Relaxed structures: YRe2SiC

In YRe2SiC, a fraction x of the Si atoms was replaced by Ge. Every composition used one cell of 10 atoms with 2 of these sites, and the atoms and the lattice relaxed.

YRe2SiC (Cmcm), unstable to distortion according to a learned potential, relaxed in rev-vdW-DF2 (CP2K):
{"group": "Cmcm", "cell": {"a": 3.934, "b": 10.849, "c": 7.261}, "sites": [["C", "4a", 0, 0, 0], ["Re", "8f", 0, 0.174, 0.5612], ["Si", "4c", 0, 0.2647, 0.25], ["Y", "4c", 0, 0.4579, 0.75]]}

Y2Re4SiGeC2 (Amm2), unstable to distortion according to a learned potential, relaxed in r2SCAN (VASP):
{"group": "Amm2", "cell": {"a": 7.349, "b": 3.963, "c": 10.855}, "sites": [["C", "4c", 0.2488, 0, 0.0001], ["Ge", "2b", 0.5, 0, 0.7344], ["Re", "4c", 0.1842, 0, 0.8265], ["Re", "4c", 0.3047, 0, 0.1741], ["Si", "2a", 0, 0, 0.2646], ["Y", "2a", 0, 0, 0.5419], ["Y", "2b", 0.5, 0, 0.4577]]}

Y2Re4SiGeC2 (Amm2), unstable to distortion according to a learned potential, relaxed in rev-vdW-DF2 (CP2K):
{"group": "Amm2", "cell": {"a": 7.363, "b": 3.957, "c": 10.849}, "sites": [["C", "4c", 0.2488, 0, 0.9999], ["Ge", "2b", 0.5, 0, 0.7355], ["Re", "4c", 0.1836, 0, 0.8266], ["Re", "4c", 0.3043, 0, 0.1739], ["Si", "2a", 0, 0, 0.2639], ["Y", "2a", 0, 0, 0.5416], ["Y", "2b", 0.5, 0, 0.4582]]}

YRe2GeC (Cmcm), unstable to distortion according to a learned potential, relaxed in r2SCAN (VASP):
{"group": "Cmcm", "cell": {"a": 3.982, "b": 10.862, "c": 7.43}, "sites": [["C", "4a", 0, 0, 0], ["Ge", "4c", 0, 0.2654, 0.25], ["Re", "8f", 0, 0.1732, 0.5594], ["Y", "4c", 0, 0.4583, 0.75]]}

YRe2GeC (Cmcm), unstable to distortion according to a learned potential, relaxed in rev-vdW-DF2 (CP2K):
{"group": "Cmcm", "cell": {"a": 3.986, "b": 10.861, "c": 7.442}, "sites": [["C", "4a", 0, 0, 0], ["Ge", "4c", 0, 0.2639, 0.25], ["Re", "8f", 0, 0.1729, 0.5602], ["Y", "4c", 0, 0.4587, 0.75]]}
